Crystal record: AuAlS2 (P63/mmc)

This crystal was built from AuAlO2 (P63/mmc) by replacing O by S.

Method
Structure relaxed by PBE in the program VASP. Also run on that structure: mBJ (VASP). Relaxed separately: the machine-learned potential SevenNet-0.

Computing times, on virtual CPUs of a shared server
Method | k-points | One run
PBE (VASP) | 9×9×2 | 1.7 min on 1 CPU
mBJ (VASP) | 9×9×2 | 2.5 min on 1 CPU
SevenNet-0 | n/a | under 1 s on 1 CPU
One run is the wall time to compute the 8-atom cell from scratch, at fixed geometry with those k-points, plus any analysis of its bands, orbitals and charges, which differs between methods.

The formation energy's elemental references include the S8 molecule. In PBE, the valence edge lies off the points of symmetry and was only roughly located, which at times puts the hole mass 10% or more off.

Properties
Property | PBE | mBJ | SevenNet-0
Band gap (eV) | 1.65 | 2.50 | n/a
Formation energy (eV/atom) | −0.728 | n/a | −0.714
Volume per atom (Å³) | 19.83 | n/a | 20.11
Bulk modulus (GPa) | 78 | n/a | 60
Harmonic-mean electron mass (m_e) | 0.304 | 0.352 | n/a
Harmonic-mean hole mass (m_e) | 0.64 | 1.68 | n/a
Shear modulus (GPa) | 31 | n/a | 25
Debye temperature from elasticity (K) | 281 | n/a | 252
Highest TO phonon at Γ (cm⁻¹) | 482 | n/a | 377

In PBE the gap is indirect; the valence edge is mainly S p; the conduction edge is mainly Al s and Au p.

Stability
At 0 K, PBE finds no imaginary vibration at the zone centre, though local-orbital PBEsol+D3 in the program SIESTA finds a vibration that is very soft or unstable.

Structure
The crystal is hexagonal (P63/mmc). Its primitive cell in POSCAR format:
AuAlS2
1.0
3.5754 0 0
-1.7877 3.0964 0
0 0 14.3311
S Al Au
4 2 2
Direct
0.3333 0.6667 0.4113
0.6667 0.3333 0.9113
0.3333 0.6667 0.0887
0.6667 0.3333 0.5887
0 0 0
0 0 0.5
0.6667 0.3333 0.75
0.3333 0.6667 0.25

Al has 6 S at 2.42 Å.